Magnetic moments of Ni3Bi4O6F6 (I-43m)

The starting structure is that of Zn3Sb4O6F6 (I-43m), with Zn replaced by Ni, and Sb replaced by Bi.

VASP relaxed the atoms and the lattice in PBE+U, with PBE PAW potentials (O, F, Ni_pv, Bi), a 520 eV cutoff, Gaussian smearing of 0.05 eV, U = 6.2 eV on Ni d and 4×4×4 k-points along the computed cell's own vectors. r2SCAN was run once at that geometry, with no U, from the same starting spins. The spins are collinear and spin–orbit coupling is left out, so no moment has an orbital part. An atom's moment is the part within a sphere round it, so the atoms' moments needn't add up to the cell's. In a test, such moments on V to Ni lay typically 0.2 to 0.4 μB from measured ordered moments. In a test, a search of spin orders like the one below ended with antiparallel spins for three in four known antiferromagnets, and with parallel ones for seven in eight ferromagnets.

Computing times, on virtual CPUs of a shared Intel Xeon server
Method | k-points | Work | Runs | Total CPU time
PBE+U (VASP) | 4×4×4 | 1 cell of 19 atoms, relaxed | 5 | 80 min
r2SCAN (VASP) | 4×4×4 | 1 cell of 19 atoms, fixed geometry | 1 | 89 min
A total includes any relaxation, mostly from another method's geometry, and further runs for band edges, spin states, other properties or references, whose cells and meshes can differ.

A machine-learned potential finds that the relaxed structure, once disturbed, distorts and gains about 14 meV per atom or more. The PBE+U formation energy is against the pure elements, each relaxed by the same method but with no U on Ni. It includes the fitted corrections of Wang et al. (2021) that the Materials Project uses: −0.687 eV for each O, −0.462 eV for each F and −2.541 eV for each Ni. In a test on known compounds, such values lay typically 0.05 eV per atom from measured enthalpies, and over 0.18 in one case of ten. It doesn't show whether the crystal is stable against other compounds.

The crystal is cubic (I-43m). Its 19-atom cell in JSON:
{"lattice_angstrom": [[-4.1512, 4.1512, 4.1512], [4.1512, -4.1512, 4.1512], [4.1512, 4.1512, -4.1512]], "species": ["O", "O", "O", "O", "O", "O", "F", "F", "F", "F", "F", "F", "Ni", "Ni", "Ni", "Bi", "Bi", "Bi", "Bi"], "fractional": [[0.0, 0.7393, 0.7393], [0.2607, 0.0, 0.2607], [0.0, 0.2607, 0.2607], [0.7393, 0.0, 0.7393], [0.2607, 0.2607, 0.0], [0.7393, 0.7393, 0.0], [0.25, 0.75, 0.5], [0.75, 0.25, 0.5], [0.5, 0.25, 0.75], [0.5, 0.75, 0.25], [0.75, 0.5, 0.25], [0.25, 0.5, 0.75], [0.0, 0.5, 0.5], [0.5, 0.0, 0.5], [0.5, 0.5, 0.0], [0.3397, 0.0, 0.0], [0.0, 0.0, 0.3397], [0.0, 0.3397, 0.0], [0.6603, 0.6603, 0.6603]]}

Spin moments in μB, in the same order of atoms:
PBE+U: 0.02 0.02 0.02 0.02 −0.02 −0.02 0.04 0.04 0.00 0.00 0.00 0.00 1.82 1.82 −1.81 0.00 0.00 0.00 0.00
r2SCAN: 0.03 0.03 0.03 0.03 −0.02 −0.02 0.06 0.06 0.00 0.00 0.00 0.00 1.72 1.72 −1.70 0.00 0.00 0.00 0.00

Property | Method and value
Net spin moment of the 19-atom cell | PBE+U gives 2.00 μB, r2SCAN gives 2.00 μB
Formation energy | PBE+U gives −2.001 eV/atom
Volume | PBE+U gives 15.06 Å³ per atom

In PBE+U the state given has antiparallel spins that don't cancel, and a gap at the computed k-points. Its spins started with sizes of 3 μB on Ni. The crystal was first relaxed from a start with parallel spins, and one other pattern of signs was then tried at that geometry. That lay 24 meV per atom of Ni below the first state, so it was relaxed in its turn and is the one given. The first had parallel spins, with a net moment of 6.00 μB for this cell. An order that wasn't tried may lie lower. The relaxation kept the symmetry of the atoms and their starting spins. Any distortions of under 0.02 Å were then averaged out.